Relaxed structures from a DFT study of Ta on Al's site in AlAs (F-43m)

They can include metastable forms and reference structures, such as a clean host or a free molecule. Learned potentials proposed many of the starting structures, and made any amorphous part.

A periodic cell (Al26As27Ta, charge +2), relaxed in r2SCAN:
54
Lattice="-8.5181 0 8.5181 0 8.5181 8.5181 -8.5181 8.5181 0" pbc="T T T"
Al -5.627 5.635 0.05
Al -2.871 2.876 0.061
Al -5.677 2.852 2.844
Al -2.847 5.679 2.847
Al -2.883 0.064 2.884
Al -0.055 2.878 2.872
Al -8.473 5.634 2.891
Al -5.639 8.477 2.879
As -4.257 4.262 4.26
As -7.101 7.107 4.272
As -9.931 9.94 4.276
Al -5.635 0.065 5.635
Al -8.463 2.875 5.649
Al -0.048 5.637 5.629
Al -2.875 8.475 5.644
Al -2.839 2.849 5.677
Al -11.345 5.69 5.692
Al -5.672 5.678 5.669
Al -8.516 8.518 5.696
Al -5.69 11.349 5.691
As -7.101 4.283 7.098
As -9.935 7.105 7.101
As -4.276 7.106 7.098
As -12.757 9.94 7.103
As -7.1 9.941 7.101
As -9.931 12.771 7.103
Al -5.645 2.878 8.457
Al -2.889 5.636 8.466
Al -8.518 5.697 8.518
Al -11.339 8.518 8.519
Al -5.695 8.519 8.518
Al -8.517 11.344 8.519
Ta -8.508 16.975 8.525
As -9.936 4.283 9.937
As -12.762 7.108 9.937
As -7.101 7.106 9.935
As -9.935 9.941 9.936
As -4.279 9.941 9.935
As -15.621 9.958 9.928
As -7.103 12.772 9.934
As -12.786 12.771 9.95
As -9.988 15.589 9.98
Al -5.691 5.691 11.344
Al -8.519 8.519 11.341
Al -11.347 11.349 11.346
As -9.937 7.107 12.763
As -7.104 9.941 12.759
As -12.775 9.965 12.78
As -15.601 12.772 12.769
As -9.954 12.768 12.788
As -12.777 15.606 12.777
As -9.922 9.943 15.639
As -12.767 12.769 15.602
As -15.569 15.589 15.569

A periodic cell (Al26As27Ta, atomic moments summing to 1.3 μB), relaxed in r2SCAN:
54
Lattice="-8.5181 0 8.5181 0 8.5181 8.5181 -8.5181 8.5181 0" pbc="T T T"
Al -2.854 2.859 0.007
Al -5.659 5.656 0.013
Al -5.676 2.834 2.843
Al -2.838 5.681 2.843
Al -2.855 0.007 2.856
Al -0.004 2.86 2.856
Al -8.508 5.656 2.857
As -4.257 4.26 4.26
As -7.095 7.102 4.258
As -9.935 9.942 4.259
Al -5.661 0.008 5.663
Al -8.515 2.86 5.663
Al -11.354 5.68 5.682
Al -5.677 5.681 5.677
Al -0.009 5.658 5.663
Al -8.516 8.518 5.676
Al -11.357 11.353 5.677
Al -5.68 11.356 5.682
As -7.098 4.269 7.095
As -9.936 7.104 7.099
As -4.26 7.104 7.094
As -12.775 9.943 7.1
As -7.097 9.938 7.098
As -9.938 12.77 7.098
Al -5.663 2.86 8.51
Al -8.517 5.681 8.518
Al -2.857 5.657 8.506
Al -11.359 8.518 8.519
Al -5.676 8.518 8.518
Al -8.517 11.351 8.519
Ta -8.515 17.009 8.521
As -9.938 4.269 9.94
As -12.774 7.103 9.943
As -7.099 7.105 9.937
As -9.938 9.937 9.939
As -4.259 9.943 9.937
As -12.777 12.78 9.943
As -7.096 12.769 9.941
As -15.574 9.992 9.978
As -9.989 15.561 9.988
Al -5.683 5.681 11.354
Al -14.18 8.521 11.374
Al -8.518 8.518 11.361
Al -11.356 11.356 11.355
As -9.941 7.104 12.779
As -7.1 9.944 12.779
As -12.778 9.952 12.777
As -15.61 12.78 12.78
As -9.945 12.78 12.775
As -12.777 15.612 12.777
Al -11.374 8.524 14.182
As -9.978 9.991 15.577
As -12.777 12.78 15.612
As -15.563 15.562 15.568

A periodic cell (Al26As27Ta, charge -2, atomic moments summing to 1.3 μB), relaxed in r2SCAN:
54
Lattice="-8.5181 0 8.5181 0 8.5181 8.5181 -8.5181 8.5181 0" pbc="T T T"
Al -5.691 8.517 2.835
As -7.098 7.091 4.247
As -9.931 9.94 4.246
As -4.258 4.255 4.261
Al -8.516 2.869 5.648
Al -11.355 5.675 5.681
Al -5.68 5.682 5.685
Al -8.51 8.515 5.668
Al -2.835 8.498 5.675
Al -11.364 11.323 5.676
Al -8.5 14.18 5.703
As -7.095 4.266 7.095
As -9.936 7.111 7.103
As -4.242 7.086 7.103
As -12.799 9.936 7.104
As -7.085 9.938 7.093
As -9.943 12.75 7.091
Ta -8.568 0.137 8.469
Al -11.38 2.866 8.518
Al -8.515 5.676 8.52
Al -11.372 8.515 8.527
Al -5.66 8.514 8.517
Al -8.513 11.348 8.523
Al -14.187 11.374 8.537
Al -11.324 14.181 8.536
Al -5.708 14.182 8.513
As -9.939 4.266 9.943
As -12.796 7.093 9.938
As -7.094 7.109 9.939
As -9.944 9.937 9.95
As -4.234 9.933 9.941
As -12.768 12.792 9.948
As -9.895 15.583 9.914
As -15.561 9.998 10.002
As -7.085 12.75 9.954
Al -8.523 14.182 11.337
Al -11.315 16.982 11.333
Al -11.355 5.682 11.352
Al -8.518 8.514 11.372
Al -5.667 11.318 11.367
Al -17.018 11.376 11.374
Al -11.362 11.357 11.376
Al -14.19 14.196 11.364
As -9.932 7.085 12.787
As -12.777 9.919 12.776
As -7.096 9.936 12.795
As -15.601 12.793 12.785
As -9.945 12.804 12.77
As -12.773 15.63 12.782
Al -14.178 11.357 14.191
Al -14.231 16.981 14.231
As -10.053 10.062 15.491
As -12.784 12.802 15.614
As -15.649 15.582 15.653

A periodic cell (Al26As27Ta, charge -2, atomic moments summing to 1.8 μB), relaxed in r2SCAN:
54
Lattice="-8.5181 0 8.5181 0 8.5181 8.5181 -8.5181 8.5181 0" pbc="T T T"
Ta -0.035 0.023 0.012
Al -8.518 5.677 2.845
Al -11.352 8.51 2.846
As -4.259 4.262 4.261
As -7.092 7.101 4.264
As -9.934 9.947 4.262
Al -5.678 5.678 5.692
Al -8.512 8.52 5.679
Al -11.354 11.356 5.685
As -7.099 4.244 7.093
As -9.933 7.103 7.096
As -4.246 7.102 7.096
As -12.785 9.942 7.097
As -7.086 9.949 7.102
As -9.938 12.787 7.094
Al -14.198 5.688 8.51
Al -8.52 5.672 8.518
Al -11.365 8.517 8.523
Al -5.66 8.517 8.522
Al -14.189 11.354 8.545
Al -8.518 11.369 8.524
Al -11.352 14.199 8.539
As -9.933 4.256 9.936
As -12.781 7.102 9.942
As -7.097 7.1 9.934
As -4.247 9.947 9.941
As -9.946 9.95 9.938
As -12.776 12.782 9.943
As -7.09 12.788 9.941
As -15.559 9.969 10.005
As -9.968 15.569 10.003
Al -11.354 5.672 11.337
Al -17.023 11.351 11.35
Al -5.673 11.356 11.348
Al -14.191 8.524 11.36
Al -8.528 8.515 11.353
Al -11.371 11.351 11.375
Al -14.194 14.193 11.36
As -9.943 7.092 12.763
As -12.786 9.932 12.787
As -7.101 9.942 12.772
As -15.618 12.778 12.776
As -9.939 12.782 12.772
As -12.777 15.617 12.78
Al -8.514 5.68 14.187
Al -11.353 8.517 14.177
Al -14.176 11.368 14.195
Al -8.543 11.352 14.18
Al -11.354 14.19 14.196
Al -14.202 17.019 14.192
As -10.013 9.987 15.53
As -12.765 12.791 15.624
As -15.599 15.579 15.579
Al -11.348 11.356 17.025

A periodic cell (Al26As27Ta, charge -1, atomic moments summing to 1.6 μB), relaxed in r2SCAN:
54
Lattice="-8.5181 0 8.5181 0 8.5181 8.5181 -8.5181 8.5181 0" pbc="T T T"
Al -5.681 5.682 0.002
Al -8.515 5.679 2.849
Al -5.677 8.512 2.848
As -4.258 4.262 4.26
As -7.093 7.098 4.263
As -9.936 9.942 4.258
Al -11.353 5.672 5.684
Al -5.683 5.678 5.688
Al -8.51 8.519 5.677
Al -2.844 8.507 5.667
Al -11.357 11.352 5.682
As -7.098 4.253 7.097
As -9.937 7.108 7.103
As -4.254 7.096 7.095
As -12.785 9.941 7.1
As -7.094 9.946 7.098
As -9.938 12.783 7.094
Ta -8.534 0.03 8.504
Al -8.517 5.675 8.518
Al -11.365 8.52 8.526
Al -5.669 8.519 8.513
Al -14.19 11.365 8.536
Al -8.515 11.365 8.52
Al -11.355 14.198 8.526
As -9.938 4.253 9.938
As -12.781 7.099 9.942
As -7.097 7.107 9.935
As -9.939 9.946 9.94
As -4.25 9.94 9.938
As -12.774 12.78 9.941
As -7.094 12.782 9.946
As -15.557 9.968 10.002
As -9.957 15.571 9.978
Al -11.353 5.678 11.349
Al -5.679 5.674 11.355
Al -8.522 8.518 11.361
Al -17.02 11.365 11.368
Al -11.363 11.355 11.372
Al -5.677 11.351 11.356
Al -11.355 17.021 11.362
As -9.941 7.096 12.773
As -12.776 9.93 12.777
As -7.099 9.942 12.779
As -15.609 12.779 12.778
As -9.941 12.784 12.778
As -12.775 15.615 12.779
Al -8.51 5.678 14.188
Al -14.182 11.355 14.19
Al -8.528 11.369 14.181
Al -14.198 17.021 14.194
As -10.016 9.994 15.532
As -12.779 12.786 15.617
As -15.588 15.572 15.587
Al -11.37 11.371 17.023

A periodic cell (Al26As27Ta, charge +1, atomic moments summing to 0.7 μB), relaxed in r2SCAN:
54
Lattice="-8.5181 0 8.5181 0 8.5181 8.5181 -8.5181 8.5181 0" pbc="T T T"
Al -2.859 2.87 0.044
Al -5.621 5.631 0.036
Al -5.679 2.842 2.847
Al -2.867 0.035 2.869
Al -0.027 2.865 2.863
Al -8.497 5.652 2.865
Al -2.841 5.687 2.853
Al -5.66 8.504 2.857
As -4.258 4.263 4.26
As -7.105 7.109 4.256
As -9.932 9.94 4.266
Al -5.651 0.034 5.651
Al -2.838 2.842 5.674
Al -8.493 2.862 5.659
Al -11.348 5.681 5.687
Al -5.677 5.687 5.665
Al -0.022 5.654 5.654
Al -8.517 8.519 5.687
Al -2.857 8.505 5.662
Al -5.682 11.352 5.688
As -7.101 4.283 7.085
As -9.935 7.102 7.099
As -4.272 7.109 7.092
As -12.767 9.941 7.095
As -7.098 9.94 7.101
As -9.936 12.772 7.098
Al -5.656 2.875 8.474
Al -2.893 5.637 8.481
Al -8.518 5.686 8.518
Al -11.35 8.519 8.516
Al -5.686 8.52 8.521
Al -8.518 11.351 8.518
Ta -8.511 16.979 8.523
As -9.936 4.283 9.95
As -12.765 7.108 9.943
As -7.101 7.103 9.936
As -9.937 9.94 9.935
As -4.27 9.942 9.943
As -15.598 9.995 9.931
As -12.789 12.769 9.945
As -7.098 12.771 9.939
As -10.015 15.562 9.963
Al -5.688 5.683 11.349
Al -8.518 8.52 11.35
Al -11.353 11.353 11.347
As -9.931 7.11 12.779
As -7.103 9.94 12.772
As -12.776 9.957 12.776
As -15.606 12.774 12.779
As -9.948 12.773 12.777
As -12.777 15.606 12.778
As -9.952 9.983 15.631
As -12.761 12.764 15.608
As -15.537 15.556 15.593

A periodic cell (Al63As64Ta, charge +2), relaxed in r2SCAN:
128
Lattice="-11.3574 0 11.3574 0 11.3574 11.3574 -11.3574 11.3574 0" pbc="T T T"
Al -5.679 5.677 0.019
Al -8.47 8.471 0.049
Al -2.882 2.883 0.051
Al -2.888 0.051 2.887
Al -5.69 2.851 2.851
Al -0.049 2.884 2.882
Al -8.508 5.67 2.851
Al -2.85 5.69 2.85
Al -11.311 8.471 2.888
Al -5.668 8.507 2.85
Al -8.475 11.311 2.884
As -4.261 4.262 4.26
As -7.098 7.1 4.26
As -9.94 9.941 4.278
As -12.774 12.776 4.278
Al -5.679 0.017 5.679
Al -8.508 2.851 5.669
Al -2.85 2.851 5.689
Al -11.34 5.676 5.679
Al -5.679 5.68 5.679
Al -0.018 5.677 5.679
Al -14.194 8.52 5.692
Al -8.508 8.507 5.69
Al -2.85 8.507 5.668
Al -5.679 11.338 5.679
Al -11.356 11.357 5.707
Al -8.521 14.193 5.689
As -7.098 4.262 7.097
As -9.94 7.103 7.102
As -4.261 7.1 7.097
As -12.779 9.938 7.105
As -7.104 9.938 7.103
As -15.614 12.778 7.101
As -9.936 12.781 7.105
As -12.779 15.613 7.103
Al -8.471 0.051 8.47
Al -11.309 2.883 8.476
Al -5.669 2.851 8.507
Al -14.194 5.687 8.522
Al -8.508 5.69 8.507
Al -2.85 5.67 8.507
Al -17.024 8.52 8.522
Al -11.354 8.523 8.523
Al -5.691 8.507 8.507
Al -0.048 8.472 8.469
Al -2.883 11.31 8.476
Al -14.193 11.361 8.522
Al -8.523 11.354 8.523
Al -11.362 14.193 8.523
Al -5.688 14.193 8.522
Al -8.521 17.023 8.521
As -9.941 4.28 9.94
As -12.78 7.106 9.935
As -7.103 7.103 9.939
As -15.61 9.938 9.936
As -9.94 9.941 9.939
As -4.279 9.941 9.938
As -18.436 12.776 9.941
As -12.777 12.778 9.939
As -7.106 12.781 9.935
As -15.612 15.613 9.936
As -9.936 15.611 9.936
As -12.775 18.439 9.94
Al -8.475 2.884 11.307
Al -5.679 5.676 11.339
Al -2.889 8.471 11.309
Al -11.358 5.708 11.357
Al -14.192 8.523 11.361
Al -8.523 8.523 11.354
Al -17.008 11.357 11.359
Al -11.358 11.358 11.358
Al -5.708 11.357 11.356
Al -14.193 14.193 11.354
Al -8.523 14.193 11.362
Al -11.358 17.008 11.358
Ta -11.354 22.688 11.361
As -12.775 4.28 12.775
As -15.613 7.103 12.777
As -9.936 7.106 12.779
As -18.438 9.941 12.777
As -12.776 9.941 12.776
As -7.105 9.938 12.779
As -21.294 12.788 12.777
As -15.61 12.781 12.779
As -9.939 12.777 12.776
As -4.28 12.776 12.774
As -18.452 15.62 12.785
As -12.78 15.611 12.779
As -7.104 15.613 12.779
As -15.623 18.449 12.786
As -9.941 18.439 12.776
As -12.805 21.278 12.8
Al -8.522 5.688 14.193
Al -11.361 8.523 14.192
Al -5.692 8.52 14.193
Al -14.193 11.354 14.192
Al -8.523 11.361 14.193
Al -17.026 14.193 14.194
Al -11.354 14.193 14.192
Al -14.195 17.023 14.195
As -12.776 7.103 15.613
As -15.612 9.938 15.612
As -9.937 9.938 15.61
As -18.453 12.786 15.62
As -12.78 12.781 15.61
As -7.102 12.778 15.614
As -21.287 15.62 15.621
As -15.619 15.617 15.619
As -9.937 15.613 15.612
As -12.787 18.449 15.623
As -18.456 18.454 15.616
As -15.623 21.286 15.623
Al -8.522 8.52 17.023
Al -11.36 11.357 17.008
Al -14.194 14.193 17.027
Al -17.037 17.036 17.036
As -12.777 9.941 18.437
As -9.942 12.776 18.436
As -21.286 18.45 18.45
As -18.45 21.286 18.45
As -15.62 12.785 18.454
As -18.454 15.617 18.454
As -12.786 15.619 18.453
As -15.617 18.454 18.456
As -12.775 12.781 21.3
As -15.62 15.619 21.288
As -18.45 18.45 21.287
As -21.271 21.279 21.27

A periodic cell (Al63As64Ta, atomic moments summing to 1.3 μB), relaxed in r2SCAN:
128
Lattice="-11.3574 0 11.3574 0 11.3574 11.3574 -11.3574 11.3574 0" pbc="T T T"
Al -2.858 2.858 0.004
Al -5.678 5.677 0.004
Al -8.497 8.495 0.004
Al -5.679 2.839 2.841
Al -8.517 5.675 2.841
Al -2.84 5.68 2.841
Al -5.677 8.517 2.841
Al -2.857 0.001 2.858
Al -0.003 2.858 2.859
Al -11.355 8.494 2.86
Al -8.497 11.355 2.86
As -4.259 4.26 4.259
As -7.098 7.099 4.259
As -9.937 9.937 4.261
As -12.778 12.778 4.261
Al -5.678 0.001 5.679
Al -8.517 2.839 5.679
Al -2.84 2.839 5.679
Al -11.355 5.677 5.679
Al -5.678 5.678 5.679
Al -0.002 5.677 5.679
Al -14.196 8.517 5.682
Al -8.517 8.517 5.68
Al -2.84 8.517 5.678
Al -11.357 11.357 5.679
Al -5.679 11.357 5.679
Al -8.518 14.196 5.681
As -7.099 4.26 7.099
As -9.938 7.099 7.098
As -4.259 7.099 7.098
As -12.777 9.939 7.098
As -7.098 9.939 7.098
As -15.617 12.778 7.098
As -9.938 12.777 7.098
As -12.778 15.616 7.098
Al -8.5 0.001 8.501
Al -5.678 2.839 8.517
Al -11.355 2.858 8.499
Al -14.197 5.681 8.519
Al -8.518 5.68 8.517
Al -2.841 5.675 8.517
Al -17.033 8.517 8.519
Al -11.357 8.518 8.517
Al -5.68 8.517 8.517
Al -0.003 8.495 8.499
Al -14.198 11.358 8.517
Al -8.518 11.357 8.518
Al -2.86 11.355 8.498
Al -11.358 14.196 8.518
Al -5.681 14.196 8.519
Al -8.518 17.032 8.519
As -9.937 4.264 9.936
As -12.777 7.101 9.938
As -7.099 7.099 9.937
As -15.616 9.939 9.938
As -9.938 9.939 9.938
As -4.262 9.937 9.937
As -18.453 12.779 9.936
As -12.777 12.777 9.937
As -7.099 12.777 9.938
As -15.617 15.616 9.937
As -9.938 15.615 9.938
As -12.778 18.451 9.936
Al -8.499 2.858 11.354
Al -11.357 5.681 11.358
Al -5.679 5.677 11.354
Al -14.197 8.518 11.358
Al -8.517 8.518 11.357
Al -2.859 8.495 11.354
Al -17.036 11.357 11.357
Al -11.357 11.357 11.358
Al -5.679 11.357 11.358
Al -14.197 14.196 11.357
Al -8.518 14.196 11.359
Al -11.357 17.032 11.358
Ta -11.357 22.71 11.358
As -12.778 4.264 12.778
As -15.616 7.099 12.778
As -9.938 7.101 12.777
As -18.453 9.937 12.778
As -12.777 9.939 12.777
As -7.099 9.94 12.777
As -21.253 12.819 12.819
As -15.616 12.777 12.777
As -9.937 12.777 12.778
As -4.261 12.778 12.779
As -18.447 15.627 12.78
As -12.777 15.615 12.777
As -7.098 15.616 12.778
As -15.627 18.445 12.78
As -9.936 18.45 12.779
As -12.818 21.25 12.818
Al -8.518 5.682 14.196
Al -11.358 8.518 14.198
Al -5.682 8.517 14.196
Al -14.197 11.357 14.197
Al -8.517 11.358 14.198
Al -17.034 14.196 14.196
Al -11.357 14.196 14.198
Al -14.197 17.032 14.197
As -12.777 7.099 15.617
As -15.617 9.939 15.617
As -9.938 9.94 15.617
As -18.447 12.782 15.625
As -12.777 12.777 15.617
As -7.098 12.778 15.618
As -21.292 15.627 15.626
As -15.618 15.617 15.617
As -9.937 15.616 15.618
As -12.781 18.445 15.627
As -18.456 18.456 15.616
As -15.627 21.291 15.626
Al -8.519 8.517 17.033
Al -11.357 11.357 17.037
Al -14.197 14.196 17.034
Al -17.036 17.036 17.036
As -15.626 12.782 18.447
As -12.781 15.627 18.447
As -21.291 18.445 18.446
As -18.446 21.291 18.446
As -12.778 9.937 18.454
As -9.937 12.778 18.454
As -18.455 15.617 18.455
As -15.616 18.456 18.456
As -12.819 12.819 21.254
As -15.625 15.627 21.292
As -18.445 18.445 21.292
As -21.253 21.25 21.255

A periodic cell (Al63As64Ta, charge -1, atomic moments summing to 1.5 μB), relaxed in r2SCAN:
128
Lattice="-11.3574 0 11.3574 0 11.3574 11.3574 -11.3574 11.3574 0" pbc="T T T"
Al -5.678 2.84 2.836
Al -2.839 5.674 2.836
Al -11.357 8.52 2.851
Al -8.51 11.346 2.853
As -4.258 4.258 4.259
As -7.1 7.098 4.258
As -9.936 9.937 4.268
As -12.78 12.78 4.262
Al -5.679 5.676 5.679
Al -14.196 8.515 5.679
Al -8.52 8.519 5.683
Al -11.356 11.355 5.677
Al -14.195 14.198 5.681
Al -11.351 17.031 5.68
As -7.099 4.258 7.099
As -9.94 7.095 7.098
As -4.258 7.097 7.099
As -12.778 9.94 7.098
As -7.094 9.939 7.096
As -15.62 12.778 7.096
As -9.938 12.778 7.098
As -12.776 15.62 7.099
Al -8.52 5.674 8.52
Al -17.035 8.515 8.521
Al -11.358 8.517 8.516
Al -5.678 8.519 8.52
Al -2.856 11.347 8.497
Al -14.202 11.354 8.515
Al -8.516 11.356 8.516
Al -17.037 14.196 8.521
Al -11.355 14.2 8.518
Al -14.192 17.037 8.523
Al -8.517 17.032 8.519
As -9.936 4.255 9.933
As -12.777 7.098 9.94
As -7.096 7.095 9.939
As -15.618 9.94 9.939
As -9.938 9.939 9.937
As -4.261 9.938 9.935
As -18.459 12.779 9.934
As -12.779 12.778 9.936
As -7.097 12.778 9.939
As -15.617 15.619 9.937
As -9.94 15.619 9.941
As -12.776 18.465 9.937
Ta -11.364 0.022 11.352
Al -11.358 5.667 11.357
Al -19.873 8.523 11.355
Al -14.2 8.518 11.358
Al -8.516 8.517 11.357
Al -2.847 8.52 11.365
Al -17.042 11.355 11.358
Al -11.357 11.357 11.357
Al -5.673 11.355 11.357
Al -19.865 14.208 11.366
Al -14.199 14.2 11.359
Al -8.517 14.2 11.357
Al -17.034 17.031 11.363
Al -11.357 17.043 11.358
Al -5.682 17.034 11.351
As -12.781 4.255 12.78
As -15.619 7.096 12.775
As -9.94 7.097 12.774
As -18.454 9.938 12.779
As -12.778 9.939 12.777
As -7.097 9.939 12.775
As -21.242 12.809 12.837
As -15.618 12.778 12.775
As -9.936 12.777 12.778
As -4.258 12.779 12.78
As -18.447 15.624 12.78
As -12.775 15.619 12.774
As -7.098 15.62 12.777
As -15.622 18.446 12.777
As -9.939 18.464 12.778
As -12.809 21.263 12.822
Al -17.036 8.52 14.193
Al -11.357 8.516 14.198
Al -5.678 8.516 14.195
Al -14.201 11.356 14.198
Al -8.514 11.354 14.199
Al -22.708 14.21 14.214
Al -17.036 14.196 14.202
Al -11.358 14.201 14.196
Al -19.875 17.034 14.196
Al -14.196 17.032 14.198
Al -8.524 17.037 14.191
Al -14.21 22.704 14.212
As -12.776 7.094 15.617
As -15.621 9.939 15.618
As -9.938 9.939 15.616
As -18.447 12.777 15.626
As -12.777 12.778 15.616
As -7.095 12.777 15.618
As -21.291 15.626 15.625
As -15.617 15.619 15.616
As -9.939 15.62 15.616
As -12.778 18.447 15.622
As -18.455 18.455 15.616
As -15.627 21.29 15.626
Al -14.197 8.518 17.033
Al -8.519 8.516 17.036
Al -17.037 11.365 17.035
Al -11.358 11.355 17.038
Al -19.871 14.196 17.036
Al -14.201 14.198 17.036
Al -8.521 14.198 17.034
Al -17.035 17.032 17.037
Al -11.364 17.034 17.034
Al -17.035 22.706 17.037
As -12.78 9.936 18.447
As -15.629 12.779 18.443
As -12.782 15.628 18.446
As -21.293 18.444 18.448
As -18.445 21.29 18.447
As -9.935 12.78 18.451
As -18.457 15.619 18.456
As -15.618 18.456 18.456
Al -11.351 8.517 19.86
Al -17.036 14.198 19.87
Al -11.361 14.213 19.853
Al -14.199 17.035 19.874
Al -19.865 22.704 19.858
As -12.84 12.822 21.224
As -15.627 15.626 21.291
As -18.451 18.449 21.296
As -21.261 21.264 21.254
Al -14.215 14.212 22.709

A periodic cell (Al63As64Ta, charge +1, atomic moments summing to 0.7 μB), relaxed in r2SCAN:
128
Lattice="-11.3574 0 11.3574 0 11.3574 11.3574 -11.3574 11.3574 0" pbc="T T T"
Al -2.877 2.881 0.034
Al -5.675 5.676 0.016
Al -8.466 8.469 0.03
Al -8.513 5.672 2.849
Al -5.668 8.514 2.849
Al -2.869 0.025 2.866
Al -5.687 2.845 2.852
Al -0.024 2.866 2.862
Al -2.842 5.689 2.852
Al -11.336 8.492 2.861
Al -8.492 11.337 2.861
As -4.26 4.263 4.261
As -7.098 7.101 4.26
As -9.942 9.944 4.26
As -12.773 12.775 4.263
Al -5.679 0.007 5.679
Al -8.515 2.843 5.678
Al -2.842 2.843 5.679
Al -11.349 5.677 5.676
Al -5.679 5.681 5.679
Al -0.008 5.678 5.681
Al -14.194 8.519 5.683
Al -8.517 8.516 5.678
Al -2.841 8.516 5.679
Al -5.679 11.348 5.678
Al -11.357 11.358 5.691
Al -8.519 14.194 5.682
As -7.099 4.263 7.096
As -9.942 7.106 7.095
As -4.26 7.101 7.098
As -12.778 9.939 7.099
As -7.106 9.94 7.096
As -15.612 12.778 7.095
As -9.937 12.78 7.1
As -12.778 15.613 7.098
Al -8.489 0.025 8.493
Al -5.671 2.845 8.506
Al -11.335 2.864 8.496
Al -14.196 5.684 8.522
Al -8.516 5.689 8.506
Al -2.844 5.673 8.508
Al -17.025 8.515 8.521
Al -11.357 8.522 8.519
Al -5.689 8.514 8.507
Al -0.022 8.492 8.496
Al -2.865 11.337 8.497
Al -14.195 11.36 8.518
Al -8.521 11.357 8.52
Al -11.359 14.195 8.519
Al -5.684 14.197 8.523
Al -8.515 17.026 8.522
As -9.94 4.277 9.933
As -12.778 7.104 9.936
As -7.104 7.103 9.934
As -15.613 9.939 9.937
As -9.939 9.941 9.938
As -4.276 9.939 9.933
As -18.441 12.78 9.934
As -12.777 12.778 9.937
As -7.102 12.78 9.937
As -15.614 15.615 9.933
As -9.937 15.613 9.937
As -12.778 18.444 9.937
Al -8.48 2.882 11.324
Al -5.682 5.677 11.341
Al -2.891 8.471 11.326
Al -11.358 5.695 11.357
Al -14.194 8.522 11.36
Al -8.521 8.522 11.355
Al -17.022 11.358 11.357
Al -11.358 11.359 11.357
Al -5.693 11.358 11.357
Al -14.195 14.195 11.353
Al -8.52 14.195 11.361
Al -11.357 17.021 11.357
Ta -11.355 22.694 11.359
As -12.776 4.277 12.781
As -15.611 7.103 12.78
As -9.937 7.104 12.778
As -18.44 9.939 12.781
As -12.776 9.941 12.777
As -7.102 9.939 12.778
As -21.262 12.818 12.773
As -15.613 12.78 12.777
As -9.939 12.778 12.778
As -4.275 12.78 12.781
As -18.445 15.63 12.779
As -12.779 15.613 12.777
As -7.101 15.614 12.782
As -15.636 18.44 12.782
As -9.937 18.443 12.778
As -12.834 21.252 12.782
Al -8.519 5.685 14.193
Al -11.358 8.522 14.196
Al -5.69 8.516 14.194
Al -14.194 11.357 14.195
Al -8.52 11.36 14.196
Al -17.03 14.197 14.192
Al -11.356 14.195 14.195
Al -14.199 17.026 14.193
As -12.774 7.105 15.62
As -15.61 9.94 15.618
As -9.937 9.939 15.615
As -18.451 12.783 15.616
As -12.778 12.78 15.615
As -7.103 12.777 15.62
As -21.29 15.622 15.619
As -15.618 15.616 15.619
As -9.937 15.613 15.617
As -18.459 18.455 15.619
As -12.784 18.451 15.616
As -15.624 21.288 15.619
Al -8.521 8.519 17.032
Al -11.358 11.358 17.024
Al -14.196 14.194 17.033
Al -17.036 17.036 17.036
As -12.773 9.944 18.454
As -15.621 12.783 18.455
As -9.942 12.775 18.452
As -18.454 15.615 18.453
As -12.783 15.621 18.453
As -21.288 18.451 18.457
As -15.614 18.454 18.453
As -18.449 21.288 18.454
As -12.809 12.814 21.302
As -15.627 15.628 21.293
As -18.436 18.438 21.289
As -21.238 21.25 21.29

A periodic cell (Al26As27Ta, charge +2), relaxed in HSE06:
54
Lattice="-8.5181 0 8.5181 0 8.5181 8.5181 -8.5181 8.5181 0" pbc="T T T"
Al -2.867 2.872 0.057
Al -5.634 5.64 0.055
Al -5.675 2.848 2.844
Al -2.843 5.676 2.846
Al -2.886 0.072 2.886
Al -0.055 2.875 2.87
Al -8.468 5.641 2.883
Al -5.649 8.481 2.868
As -4.259 4.264 4.259
As -7.098 7.109 4.272
As -9.928 9.94 4.281
Al -5.631 0.072 5.631
Al -0.054 5.64 5.633
Al -2.841 2.849 5.674
Al -8.467 2.871 5.652
Al -11.343 5.689 5.693
Al -5.674 5.677 5.673
Al -8.514 8.517 5.698
Al -2.866 8.481 5.652
Al -5.689 11.346 5.691
As -7.104 4.282 7.101
As -9.936 7.106 7.101
As -4.275 7.111 7.097
As -12.753 9.941 7.105
As -7.1 9.941 7.1
As -9.93 12.765 7.104
Al -5.646 2.876 8.459
Al -2.885 5.64 8.46
Al -8.518 5.7 8.518
Al -11.338 8.518 8.522
Al -5.698 8.518 8.516
Al -8.517 11.34 8.519
Ta -8.507 16.952 8.532
As -9.933 4.283 9.933
As -12.762 7.109 9.94
As -7.101 7.106 9.935
As -9.936 9.941 9.936
As -4.281 9.942 9.93
As -15.636 9.953 9.912
As -12.78 12.774 9.949
As -7.104 12.767 9.934
As -9.993 15.598 9.98
Al -5.692 5.69 11.344
Al -8.52 8.518 11.338
Al -11.346 11.346 11.346
As -9.938 7.111 12.763
As -7.108 9.942 12.757
As -12.776 9.957 12.778
As -15.604 12.774 12.774
As -9.949 12.773 12.781
As -12.775 15.605 12.777
As -12.772 12.773 15.606
As -15.569 15.598 15.567
As -9.905 9.932 15.656
